Relaxed structures: SiC

The amount of Ga in SiC was varied, by putting it in place of one Si atom (site 1 of 3) in cells of 48 and 12 atoms. In each cell the atoms and the lattice relaxed.

Ga substituting for Si (site 1 of 3) in SiC (P63mc), 4.17% Ga, relaxed in PBE (VASP) (doubtful):
{"group": "P3m1", "cell": {"a": 6.199, "c": 15.266}, "sites": [["C", "1a", 0, 0, 0.3002], ["C", "1a", 0, 0, 0.9582], ["C", "1b", "1/3", "2/3", 0.1246], ["C", "1b", "1/3", "2/3", 0.6267], ["C", "1c", "2/3", "1/3", 0.4585], ["C", "1c", "2/3", "1/3", 0.7913], ["C", "3d", 0.0004, 0.5002, 0.2922], ["C", "3d", 0.001, 0.5005, 0.9565], ["C", "3d", 0.1664, 0.3328, 0.7913], ["C", "3d", 0.1677, 0.3355, 0.46], ["C", "3d", 0.3336, 0.1668, 0.6256], ["C", "3d", 0.3491, 0.1746, 0.1222], ["Ga", "1a", 0, 0, 0.1703], ["Si", "1a", 0, 0, 0.8333], ["Si", "1b", "1/3", "2/3", 0.5021], ["Si", "1b", "1/3", "2/3", 0.9992], ["Si", "1c", "2/3", "1/3", 0.3337], ["Si", "1c", "2/3", "1/3", 0.6669], ["Si", "3d", 0.0004, 0.5002, 0.8325], ["Si", "3d", 0.1665, 0.333, 0.667], ["Si", "3d", 0.1666, 0.3333, 0.3355], ["Si", "3d", 0.3334, 0.1667, 0.5007], ["Si", "3d", 0.3359, 0.168, 0.9993], ["Si", "3d", 0.5001, 0.0001, 0.1674]]}

Ga substituting for Si (site 1 of 3) in SiC (P63mc), 16.7% Ga, spin-polarized, relaxed in PBE (VASP) (doubtful):
12
Lattice="1.5533 -2.6904 0 -3.1065 0 0 0 0 -15.5621" pbc="T T T"
Si 0 0 -15.454
C -1.553 -0.897 -14.806
Si -1.553 -0.897 -12.907
C 0 -1.794 -12.279
Si 0 -1.794 -10.378
C 0 0 -9.755
Si 0 0 -7.844
C 0 -1.794 -7.219
Si 0 -1.794 -5.304
C -1.553 -0.897 -4.704
Ga -1.553 -0.897 -2.696
C 0 0 -1.757
